Crystal record: Na2MgCdAs2 (P-4m2)

This crystal was derived from K2MgCdAs2 (P-4m2) by replacing K by Na.

Method
r2SCAN: meta-GGA DFT (VASP), gave the structure
HSE06: hybrid DFT (VASP), at the r2SCAN geometry

Computing times, on virtual CPUs of a shared Intel Xeon server
Method | k-points | One run
r2SCAN (VASP) | 6×6×4 | 1.9 min on 1 CPU
mBJ (VASP) | 6×6×4 | 91 s on 1 CPU
HSE06 (VASP) | 3×3×2 | 80 s on 1 CPU
HSEsol (VASP) | 3×3×2 | 78 s on 1 CPU
One run is the wall time to compute the 6-atom cell from scratch, at fixed geometry with those k-points, plus any analysis of its bands, orbitals and charges, which differs between methods.

A mobility here is the drift mobility that phonons alone allow, with no impurities, defects or alloy disorder; a Hall mobility can be 0.6 to 2 times that. It is from the Boltzmann equation at the r2SCAN geometry, with bands fitted to a separate HSE06 run and spin–orbit coupling added. The phonons and couplings are PBEsol's, as the program for them takes no meta-GGA. The phonons are adjusted to match the speeds of sound and zone-centre vibrations of r2SCAN (VASP), and PBEsol's permittivity is lowered by a rule tuned to measured ones. In tests with r2SCAN the mobility was 0.7 to 1.2 times the highest measured one for the purest crystals (Si, Ge, GaAs and InP). Across 33 crystals this ratio was typically 1.3, as it was with PBEsol, and between 0.8 and 5 in four cases out of five. A change of under about 10% can be numerical.

Properties
Property | Method and value
Band gap (eV) | r2SCAN gives 0.86, HSE06 gives 1.06
Formation energy (eV/atom) | r2SCAN gives −0.649
Volume per atom (Å³) | r2SCAN gives 23.03
Electron mobility at 300 K (mean over directions), in cm²/(V s) | r2SCAN gives 1002

In r2SCAN the gap is direct; the valence edge is mainly As p; the conduction edge is mainly As s and Na s. LDA in the program GPAW disagrees on the band gap, giving 0.15 eV. PBEsol in the program Quantum ESPRESSO disagrees on the band gap, giving 0.26 eV.

Stability
At 0 K, r2SCAN finds no imaginary vibration at the zone centre, though BEEF-vdW in the program VASP finds it unstable, with imaginary vibration at the zone centre (down to 119i cm⁻¹).

Structure
The crystal is tetragonal (P-4m2). Its primitive cell in POSCAR format:
Na2MgCdAs2
1.0
4.376 0 0
0 4.376 0
0 0 7.2165
Mg Na As Cd
1 2 2 1
Direct
0 0 0
0 0.5 0.3603
0.5 0 0.6397
0 0.5 0.773
0.5 0 0.227
0.5 0.5 0